Relaxed structures: MgZnSe2

In MgZnSe2, every Zn atom was replaced by Cu, Ge or Hg. Each began in the structure of MgZnSe2, and the atoms and the lattice relaxed within its symmetry.

MgHgSe2 (P3m1), relaxed in PBE (Quantum ESPRESSO):
{"group": "P3m1", "cell": {"a": 4.35, "c": 7.037}, "sites": [["Hg", "1c", "2/3", "1/3", 0.006], ["Mg", "1a", 0, 0, 0.496], ["Se", "1a", 0, 0, 0.8678], ["Se", "1c", "2/3", "1/3", 0.3908]]}
